Relaxed structures from a DFT study of Ce on Ge's site in GeO2 (P42/mnm)

They can include metastable forms and reference structures, such as a clean host or a free molecule. Learned potentials proposed many of the starting structures, and made any amorphous part.

A periodic cell (CeGe31O64), relaxed in HSE06:
96
Lattice="0 8.8233 -5.7402 8.8233 0 -5.7402 -8.8233 0 -5.7402" pbc="T T T"
O 0.888 7.93 -15.606
O -1.363 7.437 -14.334
Ge 0.022 8.799 -14.249
O 0.86 3.541 -12.927
O -0.858 5.243 -12.901
Ge -2.204 6.616 -12.907
Ge 2.224 6.596 -12.912
O 0.866 7.95 -12.865
O -3.563 7.965 -12.912
O 5.276 7.955 -12.926
O -1.292 2.966 -11.482
O 3.11 3.12 -11.482
Ge 0.019 4.399 -11.482
O 1.37 5.739 -11.482
O -3.069 5.761 -11.482
O -5.8 7.493 -11.482
O -1.353 7.462 -11.482
O 3.078 7.454 -11.482
Ge -4.42 8.821 -11.482
Ge 4.423 8.8 -11.482
O -3.573 3.564 -10.07
O -0.858 5.243 -10.063
Ge -2.204 6.616 -10.057
Ge 2.224 6.596 -10.052
O 0.867 7.95 -10.099
O -3.563 7.965 -10.052
Ge -2.256 2.256 -9.996
Ge 2.275 2.252 -10.025
O 0.859 3.541 -10.036
O 5.254 3.56 -10.038
O -5.275 5.275 -10.05
O 3.557 5.266 -10.035
Ge 6.566 6.54 -10.025
Ge -6.627 6.624 -10.023
O 5.276 7.955 -10.037
O -0.939 0.957 -9.715
Ge 0.023 8.799 -8.715
O -3.126 1.395 -8.582
O 1.391 1.354 -8.591
O 5.697 1.395 -8.641
O -5.745 3.076 -8.637
O -1.407 3.132 -8.581
O 3.079 3.075 -8.587
O 7.418 3.132 -8.643
Ge -4.42 4.415 -8.611
Ge 0 4.409 -8.612
Ge 4.403 4.415 -8.613
O -7.455 5.729 -8.591
O -3.076 5.737 -8.638
O 1.368 5.729 -8.633
O 5.748 5.737 -8.586
O -1.363 7.437 -8.629
O -5.735 7.456 -8.591
O 3.089 7.456 -8.633
Ge -4.411 8.82 -8.611
Ge 4.412 8.82 -8.613
O 0.887 7.93 -7.359
O -5.261 0.855 -7.183
O 3.585 0.86 -7.159
Ge -2.219 2.216 -7.166
Ge 2.206 2.201 -7.166
Ge -6.548 2.252 -7.199
Ge 6.567 2.256 -7.228
O -3.569 3.559 -7.185
O 0.852 3.556 -7.172
O 5.25 3.564 -7.153
O -5.266 5.265 -7.188
O -0.854 5.262 -7.183
O 3.548 5.275 -7.174
Ge -2.257 6.54 -7.199
Ge 2.197 6.624 -7.201
O -0.855 0.856 -7.13
Ge -0.005 0.003 -5.742
Ce 8.653 0.158 -5.74
O 1.363 1.346 -5.742
O 5.87 1.281 -5.742
O -3.073 1.358 -5.742
O -7.308 1.462 -5.742
O -1.365 3.074 -5.742
O 3.055 3.07 -5.741
Ge -4.413 4.407 -5.742
Ge 0 4.417 -5.742
Ge 4.382 4.439 -5.742
O -3.122 5.701 -5.742
O 1.329 5.795 -5.742
O -1.471 7.301 -5.742
O -0.855 0.856 -4.354
O -5.261 0.855 -4.301
O 3.585 0.86 -4.324
Ge -2.219 2.216 -4.317
Ge 2.206 2.201 -4.317
O 0.852 3.557 -4.312
O -0.855 5.261 -4.301
O 1.39 1.354 -2.892
Ge 0.001 4.409 -2.871
O -0.94 0.956 -1.768

A periodic cell (CeGe31O64, charge +1, net moment 1 μB), relaxed in HSE06:
96
Lattice="0 8.8233 -5.7402 8.8233 0 -5.7402 -8.8233 0 -5.7402" pbc="T T T"
O 0.876 7.957 -15.647
O -1.356 7.424 -14.335
Ge 0.029 8.796 -14.263
O 0.879 3.549 -12.925
O -0.861 5.218 -12.914
Ge -2.209 6.614 -12.905
Ge 2.239 6.604 -12.903
O 0.876 7.949 -12.878
O -3.566 7.958 -12.914
O 5.28 7.95 -12.917
O -1.32 2.97 -11.475
Ge 0.015 4.4 -11.476
Ge -4.454 4.462 -11.467
O 1.368 5.739 -11.485
O 5.707 5.695 -11.471
O -3.068 5.762 -11.477
O 3.079 7.445 -11.474
O -5.804 7.492 -11.492
O -1.347 7.454 -11.486
Ge -4.431 8.806 -11.486
Ge 0.002 8.82 -11.502
Ge 4.408 8.775 -11.476
O -3.578 3.568 -10.067
O -0.858 5.25 -10.055
O 0.87 7.945 -10.113
O -3.561 7.967 -10.05
Ge 2.27 2.244 -10.023
Ge -2.26 2.271 -9.977
O 0.856 3.542 -10.037
O 5.292 3.55 -10.011
O -5.282 5.288 -10.04
O 3.557 5.252 -10.039
Ge 6.56 6.535 -10.01
Ge -2.198 6.626 -10.05
Ge 2.22 6.585 -10.05
Ge -6.628 6.65 -10.039
O 5.275 7.945 -10.033
O -0.938 0.954 -9.73
Ge 0.052 8.803 -8.745
O -3.121 1.392 -8.583
O 1.389 1.355 -8.592
O 5.697 1.382 -8.625
O -5.737 3.076 -8.634
O -1.399 3.128 -8.577
O 3.08 3.072 -8.586
Ge -4.419 4.421 -8.605
Ge 0 4.408 -8.607
Ge 4.382 4.423 -8.611
Ge -8.724 4.465 -8.599
O -3.068 5.745 -8.633
O 1.357 5.736 -8.627
O 5.739 5.729 -8.577
O -7.441 5.766 -8.595
O -5.74 7.463 -8.593
O -1.362 7.477 -8.608
O 3.075 7.452 -8.632
Ge -4.424 8.805 -8.608
Ge 4.411 8.812 -8.612
O 0.868 7.96 -7.348
O -5.264 0.846 -7.185
O 3.591 0.857 -7.154
Ge -6.534 2.242 -7.2
Ge -2.214 2.211 -7.172
Ge 2.204 2.201 -7.166
Ge 6.459 2.251 -7.163
O -3.559 3.559 -7.182
O 0.851 3.556 -7.166
O 5.242 3.579 -7.151
O -5.263 5.265 -7.182
O -0.86 5.252 -7.172
O 3.537 5.276 -7.17
Ge -2.254 6.531 -7.188
Ge 2.183 6.623 -7.2
O -0.855 0.848 -7.143
Ce 8.599 0.195 -5.78
O -3.089 1.339 -5.76
O 1.365 1.347 -5.742
O 5.872 1.253 -5.727
O -7.325 1.462 -5.746
O -1.369 3.046 -5.729
O -5.698 3.103 -5.735
O 3.063 3.072 -5.742
Ge -4.402 4.395 -5.739
Ge -0.005 4.399 -5.733
O 1.313 5.8 -5.736
O -1.455 7.288 -5.725
O -0.861 0.843 -4.369
O -5.262 0.85 -4.302
O 3.594 0.855 -4.327
Ge -2.256 2.147 -4.349
Ge 2.227 2.198 -4.321
O 0.866 3.558 -4.298
O -0.879 5.205 -4.264
O 1.411 1.344 -2.907
O -1.349 3.051 -2.872
O -0.869 1.18 -1.857

A periodic cell (CeGe31O64, charge +2), relaxed in HSE06:
96
Lattice="0 8.8233 -5.7402 8.8233 0 -5.7402 -8.8233 0 -5.7402" pbc="T T T"
O 1.083 8.338 -15.774
O 1.324 5.846 -14.408
O -1.297 7.453 -14.39
O 0.874 3.486 -12.939
O -0.824 5.242 -12.921
Ge -2.167 6.637 -12.927
Ge 2.203 6.619 -12.937
O -3.536 7.99 -12.928
O 0.859 7.985 -12.909
O 5.326 7.951 -12.908
O -1.293 2.988 -11.497
Ge 0.033 4.391 -11.485
Ge 4.364 4.386 -11.48
Ge -4.415 4.477 -11.509
O 1.354 5.739 -11.506
O -3.039 5.774 -11.502
O 3.077 7.436 -11.501
O -5.729 7.479 -11.495
O -1.322 7.46 -11.496
Ge 4.412 8.783 -11.484
O 1.448 0.657 -10.823
O 5.18 3.529 -10.054
O -3.564 3.593 -10.088
O -0.84 5.229 -10.063
O 3.496 5.217 -10.063
O -5.24 5.267 -10.057
Ge -6.492 6.584 -10.068
Ge -2.17 6.621 -10.067
Ge 2.207 6.593 -10.067
O 0.882 7.951 -10.11
O 5.304 7.956 -10.052
Ge -2.282 2.308 -9.982
O 0.844 3.456 -10.044
Ge 6.54 6.493 -10.031
O -3.525 7.955 -10.044
Ge 2.259 2.151 -9.902
O -0.937 1.036 -9.708
O -5.706 3.094 -8.703
O 7.381 3.198 -8.676
Ge 0.048 8.787 -8.724
O -3.146 1.41 -8.58
O 5.742 1.4 -8.625
O 3.071 3.073 -8.557
O -1.439 3.16 -8.557
Ge -4.395 4.423 -8.614
Ge 0.012 4.393 -8.61
Ge 4.366 4.428 -8.618
O -3.077 5.725 -8.642
O 1.349 5.747 -8.636
O 5.741 5.748 -8.587
O -1.354 7.439 -8.614
O -5.711 7.452 -8.607
O 3.083 7.453 -8.647
Ge -4.35 8.819 -8.591
Ge 4.414 8.811 -8.62
Ge -0.029 0.093 -8.478
O 1.365 1.388 -8.465
Ge -6.483 2.281 -7.334
Ge 6.554 2.346 -7.254
O 0.861 8.002 -7.302
O -5.317 0.834 -7.163
O 3.614 0.855 -7.151
Ge -2.241 2.229 -7.154
O -3.646 3.518 -7.161
O 5.234 3.591 -7.168
O -5.338 5.199 -7.192
O -0.853 5.247 -7.191
O 3.53 5.29 -7.183
Ge -2.259 6.48 -7.208
Ge 2.162 6.672 -7.207
O -0.89 0.88 -7.101
Ge 2.233 2.231 -7.115
O 0.87 3.585 -7.149
Ce 8.255 0.204 -5.839
O 5.911 1.29 -5.757
O -3.163 5.679 -5.753
Ge -4.384 0 -5.726
Ge 0.002 0.008 -5.741
O -3.079 1.359 -5.737
O 1.373 1.351 -5.733
O -5.912 2.896 -5.73
O -1.385 3.087 -5.739
O 3.086 3.086 -5.733
Ge -0.002 4.427 -5.742
O 1.321 5.863 -5.723
O -1.427 7.176 -5.736
O -0.837 0.855 -4.355
Ge 2.22 2.204 -4.353
O 3.603 0.855 -4.334
Ge -2.216 2.217 -4.322
O 0.872 3.576 -4.316
O -0.865 5.252 -4.309
O -5.17 0.875 -4.246
O 1.432 1.356 -2.914
Ge -0.002 4.416 -2.896
O -0.847 1.117 -1.855

A periodic cell (CeGe31O64, charge -1, net moment 1 μB), relaxed in HSE06:
96
Lattice="0 8.8233 -5.7402 8.8233 0 -5.7402 -8.8233 0 -5.7402" pbc="T T T"
O 0.905 7.914 -15.567
O -1.365 7.426 -14.333
Ge 0.022 8.8 -14.263
O 0.854 3.534 -12.926
O -0.858 5.24 -12.899
Ge -2.202 6.613 -12.909
Ge 2.223 6.598 -12.913
O -3.556 7.962 -12.911
O 0.867 7.951 -12.862
O 5.284 7.963 -12.926
O -1.303 2.972 -11.482
O 3.124 3.139 -11.482
Ge 0.016 4.391 -11.482
O 1.37 5.736 -11.482
O 5.683 5.691 -11.482
O -3.069 5.76 -11.482
O -5.792 7.486 -11.482
O -1.352 7.453 -11.482
O 3.082 7.452 -11.482
Ge -4.424 8.816 -11.482
Ge 4.43 8.804 -11.482
O -3.574 3.567 -10.07
O -0.858 5.24 -10.065
Ge -2.202 6.613 -10.055
Ge 2.223 6.598 -10.051
O -3.556 7.962 -10.053
O 0.867 7.951 -10.101
Ge -2.252 2.25 -9.983
Ge 2.282 2.246 -10.034
O 0.854 3.534 -10.037
O 5.255 3.562 -10.038
O -5.279 5.278 -10.049
O 3.555 5.267 -10.033
Ge 6.573 6.536 -10.034
Ge -6.643 6.64 -10.019
O 5.284 7.963 -10.038
O -0.978 0.991 -9.622
O 5.662 1.417 -8.654
O 7.398 3.164 -8.655
Ge 0.022 8.8 -8.7
O -3.161 1.417 -8.57
O 1.4 1.358 -8.591
O -5.743 3.076 -8.634
O 3.081 3.076 -8.59
O -1.426 3.164 -8.569
Ge -4.42 4.417 -8.611
Ge 0.002 4.405 -8.613
Ge 4.403 4.417 -8.613
O -7.446 5.71 -8.583
O -3.077 5.737 -8.634
O 1.378 5.71 -8.641
O 5.746 5.737 -8.59
O -5.716 7.445 -8.582
O -1.365 7.425 -8.631
O 3.108 7.445 -8.641
Ge -4.408 8.818 -8.611
Ge 4.415 8.818 -8.613
O 0.905 7.913 -7.397
O -5.254 0.846 -7.187
O 3.584 0.858 -7.158
Ge -6.541 2.246 -7.19
Ge -2.216 2.213 -7.166
Ge 2.208 2.199 -7.169
Ge 6.572 2.25 -7.241
O -3.569 3.561 -7.185
O 0.856 3.551 -7.171
O 5.25 3.567 -7.153
O -5.268 5.267 -7.191
O -0.846 5.254 -7.187
O 3.544 5.278 -7.175
Ge -2.25 6.536 -7.19
Ge 2.18 6.64 -7.205
O -0.853 0.853 -7.117
Ge -0.003 0 -5.742
Ce 8.608 0.208 -5.742
O 1.37 1.346 -5.742
O 5.853 1.297 -5.742
O -3.076 1.359 -5.742
O -7.248 1.466 -5.742
O -1.365 3.076 -5.742
O 3.058 3.069 -5.742
Ge -4.413 4.408 -5.742
Ge 0.004 4.421 -5.742
Ge 4.379 4.442 -5.742
O 1.336 5.787 -5.742
O -1.473 7.244 -5.742
O -0.853 0.853 -4.367
O -5.254 0.846 -4.297
O 3.584 0.857 -4.325
Ge -2.216 2.213 -4.317
Ge 2.208 2.199 -4.315
O 0.856 3.551 -4.312
O -0.847 5.254 -4.297
O 1.4 1.359 -2.892
Ge 0.002 4.405 -2.871
O -0.979 0.99 -1.861

A periodic cell (CeGe31O64, charge +2), relaxed in DD-RSH-CAM:
96
Lattice="0 8.8233 -5.7402 8.8233 0 -5.7402 -8.8233 0 -5.7402" pbc="T T T"
O 1.078 8.352 -15.752
O 1.335 5.844 -14.409
O -1.308 7.454 -14.385
O 0.876 3.496 -12.942
O -0.819 5.239 -12.925
Ge -2.169 6.637 -12.927
Ge 2.203 6.617 -12.939
O 5.314 7.948 -12.911
O -3.545 7.991 -12.928
O 0.854 7.991 -12.908
O -1.292 2.984 -11.5
Ge 0.034 4.392 -11.486
Ge 4.373 4.395 -11.479
Ge -4.406 4.471 -11.512
O 1.356 5.743 -11.506
O -3.034 5.774 -11.503
O 3.07 7.433 -11.502
O -5.738 7.482 -11.493
O -1.327 7.457 -11.497
Ge 4.408 8.779 -11.485
O 1.434 0.663 -10.8
O 5.178 3.535 -10.055
O -3.562 3.59 -10.089
O -0.836 5.226 -10.063
O 3.501 5.216 -10.063
O -5.229 5.262 -10.062
Ge -6.481 6.574 -10.068
Ge -2.172 6.621 -10.07
Ge 2.206 6.592 -10.066
O 0.877 7.956 -10.11
O 5.292 7.952 -10.052
Ge -2.277 2.306 -9.979
O 0.843 3.464 -10.042
Ge 6.537 6.492 -10.029
O -3.53 7.956 -10.046
Ge 2.259 2.151 -9.897
O -0.94 1.028 -9.709
O -5.704 3.097 -8.707
O 7.389 3.186 -8.678
Ge 0.043 8.792 -8.727
O -3.14 1.411 -8.579
O 5.743 1.403 -8.629
O 3.071 3.07 -8.557
O -1.437 3.154 -8.556
Ge -4.391 4.421 -8.615
Ge 0.01 4.396 -8.61
Ge 4.367 4.425 -8.618
O -3.076 5.722 -8.642
O 5.745 5.748 -8.588
O 1.352 5.75 -8.636
O -5.714 7.447 -8.609
O -1.362 7.431 -8.619
O 3.079 7.451 -8.647
Ge -4.352 8.82 -8.592
Ge 4.414 8.812 -8.62
Ge -0.029 0.104 -8.471
O 1.367 1.401 -8.459
Ge -6.477 2.288 -7.34
Ge 6.561 2.339 -7.259
O 0.859 8.004 -7.313
O -5.312 0.837 -7.168
O 3.619 0.851 -7.15
Ge -2.244 2.23 -7.153
O -3.647 3.522 -7.16
O 5.239 3.589 -7.17
O -5.329 5.197 -7.191
O -0.853 5.249 -7.188
O 3.539 5.284 -7.183
Ge -2.263 6.479 -7.212
Ge 2.162 6.674 -7.21
O -0.887 0.88 -7.097
Ge 2.232 2.235 -7.113
O 0.865 3.593 -7.147
Ce 8.264 0.193 -5.833
O 5.927 1.286 -5.757
O -3.158 5.678 -5.753
Ge -4.386 0.001 -5.727
Ge 0.001 0.006 -5.741
O -3.078 1.362 -5.737
O 1.377 1.358 -5.732
O -5.922 2.884 -5.731
O -1.392 3.084 -5.738
O 3.084 3.084 -5.734
Ge -0.004 4.427 -5.742
O 1.328 5.869 -5.724
O -1.452 7.186 -5.738
O -0.835 0.85 -4.357
Ge 2.221 2.206 -4.354
O 3.607 0.852 -4.334
Ge -2.218 2.218 -4.323
O 0.869 3.584 -4.319
O -0.863 5.254 -4.311
O -5.173 0.869 -4.245
O 1.435 1.37 -2.916
Ge -0.003 4.416 -2.897
O -0.857 1.094 -1.849

A periodic cell (CeGe31O64), relaxed in DD-RSH-CAM:
96
Lattice="0 8.8233 -5.7402 8.8233 0 -5.7402 -8.8233 0 -5.7402" pbc="T T T"
O 0.888 7.931 -15.592
O -1.371 7.432 -14.331
Ge 0.022 8.8 -14.243
O 0.86 3.549 -12.926
O -0.855 5.239 -12.902
Ge -2.206 6.615 -12.906
Ge 2.225 6.595 -12.912
O -3.569 7.967 -12.912
O 0.863 7.955 -12.864
O 5.269 7.955 -12.925
O -1.297 2.965 -11.482
O 3.115 3.121 -11.482
Ge 0.02 4.403 -11.482
O 1.372 5.745 -11.482
O -3.066 5.763 -11.482
O -5.805 7.492 -11.482
O -1.359 7.457 -11.482
O 3.073 7.451 -11.482
Ge -4.42 8.822 -11.482
Ge 4.419 8.798 -11.482
O -3.571 3.564 -10.066
O -0.855 5.239 -10.062
O -5.271 5.27 -10.051
Ge -2.206 6.615 -10.057
Ge 2.225 6.595 -10.052
O -3.569 7.967 -10.052
O 0.863 7.955 -10.1
Ge -2.254 2.254 -9.991
Ge 2.279 2.256 -10.025
O 0.86 3.549 -10.037
O 5.252 3.563 -10.037
O 3.559 5.263 -10.035
Ge 6.562 6.537 -10.025
Ge -6.628 6.625 -10.02
O 5.269 7.955 -10.038
O -0.937 0.949 -9.714
Ge 0.022 8.801 -8.722
O -3.117 1.394 -8.581
O 1.394 1.364 -8.589
O 5.706 1.393 -8.643
O -5.745 3.074 -8.636
O -1.402 3.121 -8.579
O 3.079 3.074 -8.588
O 7.422 3.121 -8.644
Ge -4.421 4.416 -8.61
Ge 0.001 4.41 -8.612
Ge 4.402 4.416 -8.614
O -7.453 5.733 -8.59
O -3.075 5.738 -8.636
O 1.371 5.733 -8.634
O 5.748 5.738 -8.588
O -1.37 7.432 -8.632
O -5.738 7.452 -8.589
O 3.086 7.453 -8.634
Ge -4.412 8.819 -8.611
Ge 4.412 8.82 -8.613
O 0.888 7.931 -7.372
O -5.256 0.856 -7.183
O 3.587 0.855 -7.16
Ge -2.221 2.217 -7.165
Ge 2.207 2.204 -7.166
Ge -6.544 2.256 -7.198
Ge 6.569 2.254 -7.232
O -3.571 3.563 -7.186
O 0.851 3.564 -7.171
O 5.252 3.565 -7.157
O -5.264 5.263 -7.189
O -0.856 5.256 -7.183
O 3.552 5.27 -7.172
Ge -2.261 6.537 -7.199
Ge 2.196 6.625 -7.204
O -0.851 0.851 -7.126
Ge -0.004 0.002 -5.742
Ce 8.654 0.157 -5.739
O 5.869 1.287 -5.742
O -3.07 1.362 -5.742
O 1.367 1.353 -5.742
O -7.305 1.478 -5.742
O -1.368 3.069 -5.742
O 3.055 3.066 -5.741
Ge -4.413 4.407 -5.742
Ge -0.001 4.417 -5.742
Ge 4.386 4.435 -5.742
O -3.123 5.698 -5.742
O 1.33 5.801 -5.742
O -1.486 7.299 -5.742
O -0.851 0.851 -4.358
O -5.256 0.855 -4.301
O 3.587 0.855 -4.323
Ge -2.221 2.217 -4.319
Ge 2.207 2.204 -4.317
O 0.851 3.564 -4.312
O -0.857 5.256 -4.301
O 1.393 1.364 -2.894
Ge 0.001 4.41 -2.872
O -0.938 0.948 -1.769

A periodic cell (CeGe31O64, charge -1, net moment 1 μB), relaxed in DD-RSH-CAM:
96
Lattice="0 8.8233 -5.7402 8.8233 0 -5.7402 -8.8233 0 -5.7402" pbc="T T T"
O 0.906 7.911 -15.542
O -1.373 7.42 -14.325
Ge 0.017 8.804 -14.252
O 0.857 3.546 -12.928
O -0.855 5.237 -12.899
Ge -2.205 6.612 -12.907
Ge 2.226 6.594 -12.91
O -3.565 7.965 -12.909
O 0.864 7.955 -12.86
O 5.274 7.962 -12.927
O -1.302 2.969 -11.482
O 3.127 3.135 -11.482
Ge 0.016 4.39 -11.482
O 1.371 5.74 -11.482
O 5.685 5.689 -11.481
O -3.067 5.761 -11.481
O -1.358 7.45 -11.482
O -5.805 7.492 -11.482
O 3.08 7.451 -11.482
Ge -4.427 8.817 -11.482
Ge 4.431 8.804 -11.482
O -3.571 3.567 -10.068
O -0.856 5.238 -10.065
O -5.273 5.271 -10.051
Ge -2.205 6.613 -10.056
Ge 2.227 6.594 -10.054
O -3.565 7.965 -10.054
O 0.865 7.954 -10.105
Ge -2.246 2.243 -9.985
Ge 2.282 2.251 -10.029
O 0.856 3.545 -10.036
O 5.252 3.565 -10.036
O 3.558 5.263 -10.032
Ge 6.567 6.534 -10.027
Ge -6.641 6.638 -10.016
O 5.274 7.962 -10.036
O -0.977 0.973 -9.627
O 5.678 1.413 -8.653
O 7.404 3.149 -8.655
Ge 0.017 8.803 -8.713
O -3.149 1.414 -8.569
O 1.401 1.368 -8.586
O -5.741 3.076 -8.635
O -1.419 3.147 -8.569
O 3.081 3.075 -8.59
Ge -4.42 4.417 -8.613
Ge 0.002 4.406 -8.614
Ge 4.402 4.416 -8.611
O -7.443 5.716 -8.581
O -3.077 5.738 -8.634
O 1.38 5.717 -8.642
O 5.745 5.737 -8.588
O -5.721 7.442 -8.582
O -1.373 7.423 -8.636
O 3.103 7.442 -8.642
Ge -4.408 8.819 -8.61
Ge 4.415 8.818 -8.614
O 0.909 7.915 -7.421
O -5.251 0.848 -7.188
O 3.585 0.854 -7.159
Ge -2.221 2.218 -7.164
Ge 2.208 2.202 -7.168
Ge 6.579 2.244 -7.238
Ge -6.539 2.252 -7.196
O -3.571 3.566 -7.188
O 0.854 3.561 -7.169
O 5.252 3.566 -7.156
O -0.849 5.25 -7.188
O -5.265 5.263 -7.192
O 3.55 5.271 -7.172
Ge -2.256 6.536 -7.194
Ge 2.182 6.639 -7.208
O -0.853 0.851 -7.112
Ge -0.002 0 -5.742
Ce 8.624 0.191 -5.74
O 5.856 1.296 -5.742
O -3.076 1.364 -5.742
O 1.373 1.354 -5.742
O -7.245 1.489 -5.744
O -1.368 3.074 -5.742
O 3.059 3.065 -5.742
Ge -4.413 4.408 -5.742
Ge 0.003 4.424 -5.742
Ge 4.385 4.436 -5.742
O 1.329 5.802 -5.742
O -1.495 7.24 -5.739
O -0.853 0.851 -4.372
O -5.251 0.848 -4.296
O 3.585 0.854 -4.326
Ge -2.221 2.219 -4.32
Ge 2.209 2.202 -4.317
O 0.854 3.561 -4.315
O -0.85 5.249 -4.296
O 1.402 1.368 -2.899
Ge 0.002 4.406 -2.87
O -0.967 0.983 -1.856

A periodic cell (CeGe31O64, charge +1, net moment 1 μB), relaxed in DD-RSH-CAM:
96
Lattice="0 8.8233 -5.7402 8.8233 0 -5.7402 -8.8233 0 -5.7402" pbc="T T T"
O 0.884 7.954 -15.628
O -1.365 7.421 -14.331
Ge 0.03 8.801 -14.26
O 0.876 3.56 -12.934
O -0.846 5.223 -12.917
Ge -2.21 6.617 -12.905
Ge 2.25 6.612 -12.896
O -3.576 7.956 -12.915
O 0.875 7.956 -12.874
O 5.271 7.951 -12.918
O -1.322 2.957 -11.474
Ge 0.014 4.398 -11.477
Ge -4.446 4.454 -11.469
O 1.37 5.746 -11.486
O -3.061 5.759 -11.48
O 3.076 7.448 -11.469
O -5.809 7.493 -11.496
O -1.355 7.452 -11.485
Ge -4.439 8.802 -11.49
Ge 0 8.821 -11.499
Ge 4.407 8.774 -11.474
O -3.577 3.568 -10.064
O -0.855 5.244 -10.056
Ge -2.199 6.623 -10.051
O -3.569 7.968 -10.055
O 0.861 7.956 -10.109
Ge 2.272 2.246 -10.026
Ge -2.253 2.267 -9.975
O 0.856 3.55 -10.038
O 5.292 3.549 -10.01
O 3.563 5.248 -10.037
O -5.274 5.284 -10.044
Ge 6.56 6.538 -10.011
Ge 2.217 6.584 -10.048
Ge -6.62 6.66 -10.041
O 5.264 7.943 -10.03
O -0.936 0.948 -9.725
Ge 0.035 8.812 -8.739
O -3.116 1.393 -8.583
O 1.394 1.366 -8.589
O 5.699 1.381 -8.636
O -5.74 3.075 -8.631
O -1.397 3.122 -8.576
O 3.08 3.069 -8.588
O 7.452 3.084 -8.631
Ge -4.418 4.421 -8.608
Ge 0.001 4.409 -8.607
Ge 4.384 4.419 -8.609
Ge -8.694 4.503 -8.601
O -3.067 5.745 -8.631
O 1.362 5.735 -8.627
O 5.745 5.727 -8.579
O -7.42 5.779 -8.593
O 3.071 7.444 -8.632
O -5.736 7.462 -8.592
O -1.372 7.463 -8.614
Ge -4.426 8.803 -8.61
Ge 4.409 8.81 -8.613
O 0.868 7.957 -7.358
O -5.265 0.843 -7.189
O 3.594 0.853 -7.154
Ge -6.534 2.245 -7.196
Ge -2.216 2.216 -7.177
Ge 2.205 2.202 -7.163
Ge 6.466 2.216 -7.159
O -3.563 3.563 -7.186
O 0.849 3.563 -7.163
O 5.253 3.566 -7.155
O -0.86 5.249 -7.172
O -5.258 5.266 -7.184
O 3.547 5.266 -7.169
Ge -2.256 6.532 -7.186
Ge 2.18 6.621 -7.204
O -0.851 0.846 -7.14
Ce 8.614 0.186 -5.765
O -3.095 1.335 -5.774
O 5.868 1.253 -5.723
O 1.366 1.357 -5.739
O -7.323 1.474 -5.746
O -1.378 3.04 -5.732
O -5.693 3.105 -5.735
O 3.065 3.065 -5.741
Ge -4.401 4.397 -5.741
Ge -0.006 4.402 -5.732
O -3.113 5.691 -5.728
O 1.318 5.808 -5.735
O -1.468 7.293 -5.726
O -0.869 0.849 -4.367
Ge -2.281 2.134 -4.371
O -5.259 0.848 -4.304
O 3.592 0.848 -4.323
Ge 2.225 2.197 -4.319
O 0.867 3.574 -4.296
O -0.866 5.214 -4.265
O 1.403 1.359 -2.905
O -0.892 1.125 -1.829
